Computed properties of Ni3Cu3Sn2 (R3m)

This crystal was modelled from Co3Cu3Sn2 (R3m; itself made from Ni3Sn by substitution) by replacing Co by Ni.

We optimised the atoms and lattice with plane-wave PBEsol, keeping the symmetry. For comparison we relaxed it with the machine-learned potential PET-OMat-S.

Computing times, on virtual CPUs of a shared Intel Xeon (Granite Rapids) server
Method | k-points | One run
PBEsol | 11×11×11 | 2.4 min on 4 CPUs
r2SCAN+rVV10 | 11×11×11 | 5.1 min on 1 CPU
PET-OMat-S | n/a | under 1 s on 1 CPU
One run is the wall time to compute the 8-atom cell from scratch, at fixed geometry with those k-points, plus any analysis of its bands, orbitals and charges, which differs between methods.

A machine-learned potential finds that this structure, once disturbed, distorts and gains at least 16 meV per atom. The density of states is a broadened average over interpolated bands, and can be 20% or more from the value at the Fermi level itself. The properties listed below are for a state with no moment on Ni.

{"space_group": "R3m (No. 160, hexagonal axes)", "abc_angstrom": [4.192, 4.192, 20.604], "angles": [90, 90, 120], "sites": [["Ni", "3a", 0, 0, 0.75], ["Ni", "3a", 0, 0, 0.3742], ["Ni", "3a", 0, 0, 0.876], ["Cu", "3a", 0, 0, 0.1258], ["Cu", "3a", 0, 0, 0.25], ["Cu", "3a", 0, 0, 0.624], ["Sn", "3a", 0, 0, 0.0019], ["Sn", "3a", 0, 0, 0.498]]}

At 0 K, PET-OMat-S finds almost no stiffness against one strain.

Formation energy (eV/atom): PBEsol gives −0.075, PET-OMat-S gives −0.052
Volume per atom (Å³): PBEsol gives 13.07, PET-OMat-S gives 13.60
Density of states at E_F (states/eV per atom): PBEsol gives 0.45

It has no band gap in PBEsol.